Relaxed structures: Mg2Sn

Films of Mg2Sn with (111) faces were cut to different thicknesses. Each has the bulk's composition, and bare surfaces. The in-plane lattice was held at the bulk's, and all atoms relaxed.

The (111) surface of Mg2Sn (Fm-3m), 3.9 Å film, relaxed in optB88-vdW (SIESTA):
3
Lattice="4.8131 0 0 -2.4066 4.1683 0 0 0 14.9445" pbc="T T F"
Mg 0 0 6.604
Sn 2.407 1.389 7.472
Mg 0 2.779 8.341

The (111) surface of Mg2Sn (Fm-3m), 7.8 Å film, relaxed in optB88-vdW (SIESTA):
6
Lattice="4.8131 0 0 -2.4066 4.1683 0 0 0 18.8335" pbc="T T F"
Mg 0 0 6.71
Sn 2.407 1.389 7.337
Mg 0 2.779 8.528
Mg 2.407 1.389 10.305
Sn 0 2.779 11.497
Mg 0 0 12.123

The (111) surface of Mg2Sn (Fm-3m), 11.7 Å film, relaxed in optB88-vdW (SIESTA):
9
Lattice="4.8131 0 0 -2.4066 4.1683 0 0 0 22.7225" pbc="T T F"
Mg 0 0 6.666
Sn 2.407 1.389 7.335
Mg 0 2.779 8.453
Mg 2.407 1.389 10.342
Sn 0 2.779 11.361
Mg 0 0 12.381
Mg 0 2.779 14.269
Sn 0 0 15.388
Mg 2.407 1.389 16.056

The (111) surface of Mg2Sn (Fm-3m), 15.6 Å film, relaxed in optB88-vdW (SIESTA):
12
Lattice="4.8131 0 0 -2.4066 4.1683 0 0 0 26.6115" pbc="T T F"
Mg 0 0 6.654
Sn 2.407 1.389 7.321
Mg 0 2.779 8.44
Mg 2.407 1.389 10.32
Sn 0 2.779 11.353
Mg 0 0 12.319
Mg 0 2.779 14.293
Sn 0 0 15.259
Mg 2.407 1.389 16.291
Mg 0 0 18.171
Sn 2.407 1.389 19.29
Mg 0 2.779 19.958
